Relaxed structures: Co2Ni7

In Co2Ni7, every Ni atom was replaced by Fe or Pt. Each began in the structure of Co2Ni7, and the atoms and the lattice relaxed within its symmetry.

Co2Ni7 (P-31m), spin-polarized, relaxed in PBEsol (VASP):
{"group": "P-31m", "cell": {"a": 4.238, "c": 6.0}, "sites": [["Co", "2c", "1/3", "2/3", 0], ["Ni", "1a", 0, 0, 0], ["Ni", "6k", 0, 0.3352, 0.3316]]}

Co2Ni7 (P-31m), spin-polarized, relaxed in OFR2 (VASP):
{"group": "P-31m", "cell": {"a": 4.238, "c": 6.006}, "sites": [["Co", "2c", "1/3", "2/3", 0], ["Ni", "1a", 0, 0, 0], ["Ni", "6k", 0, 0.3353, 0.3318]]}

Co2Pt7 (P-31m), spin-polarized, relaxed in OFR2 (VASP):
{"group": "P-31m", "cell": {"a": 4.726, "c": 6.673}, "sites": [["Co", "2c", "1/3", "2/3", 0], ["Pt", "1a", 0, 0, 0], ["Pt", "6k", 0, 0.3388, 0.3222]]}
